SmNi9Ga2 (R-3m)

The starting structure is that of Mg2PrNi9 (R-3m), with Pr replaced by Sm, and Mg replaced by Ga.

VASP relaxed the atoms and the lattice in PBE, with PBE PAW potentials (Ni_pv, Ga_d, Sm_3), a 520 eV cutoff, Gaussian smearing of 0.1 eV and 7×7×7 k-points along the computed cell's own vectors. The spins are collinear and spin–orbit coupling is left out, so no moment has an orbital part. An atom's moment is the part within a sphere round it, so the atoms' moments needn't add up to the cell's. In a test, a search of spin orders like the one below ended with antiparallel spins for three in four known antiferromagnets, and with parallel ones for seven in eight ferromagnets.

Computing times, on virtual CPUs of a shared Intel Xeon server
Method | k-points | Work | Runs | Total CPU time
PBE (VASP) | 7×7×7 | 1 cell of 12 atoms, relaxed | 6 | 17 h
A total includes any relaxation, mostly from another method's geometry, and further runs for band edges, spin states, other properties or references, whose cells and meshes can differ.

The 4f electrons of Sm are frozen in the core, as in Sm³⁺, so no computed moment includes theirs. By Hund's rules the free ion has 0.71 μB, from spin and orbit together, and a crystal's field can lower that. The PBE formation energy is against the pure elements, each relaxed by the same method, and has no fitted corrections. In a test on known compounds, such values lay typically 0.05 eV per atom from measured enthalpies, and over 0.18 in one case of ten. It doesn't show whether the crystal is stable against other compounds.

The crystal is trigonal (R-3m). Its 12-atom cell in POSCAR format:
SmNi9Ga2
1.0
4.8631 0 0
-2.4315 -4.2116 0
0 2.8077 -7.6529
Ni Ga Sm
9 2 1
Direct
0.4096 0.8193 0.7383
0.5904 0.1807 0.2617
0.334 0.6681 0.0021
0.919 0.3286 0.7383
0.5904 0.6714 0.2617
0.666 0.3319 0.9979
0.5 0 0.5
0.081 0.6714 0.2617
0.4096 0.3286 0.7383
0.1426 0.2853 0.4279
0.8574 0.7147 0.5721
0 0 0

Spin moments in μB, without the 4f electrons of Sm, in the same order of atoms:
PBE: 0.20 0.20 0.21 0.20 0.20 0.21 0.16 0.20 0.20 −0.01 −0.01 −0.03

Net spin moment of the 12-atom cell, without the 4f electrons of Sm: PBE gives 1.61 μB
Formation energy: PBE gives −0.213 eV/atom
Volume: PBE gives 13.06 Å³ per atom

In PBE the state given has parallel spins, and no gap or one of under 0.1 eV. Its spins started with sizes of 1.5 μB on Ni. The crystal was first relaxed from a start with parallel spins, and two other patterns of signs were then tried at that geometry. The first state is the one given. The nearest other had no atom with a moment of 0.1 μB or more, with a net moment of 0.00 μB for this cell, and lay within 1 meV per atom of Ni of it, above or below. So small a difference leaves the true order open. The relaxation kept the symmetry of the atoms and their starting spins. Any distortions of under 0.02 Å were then averaged out.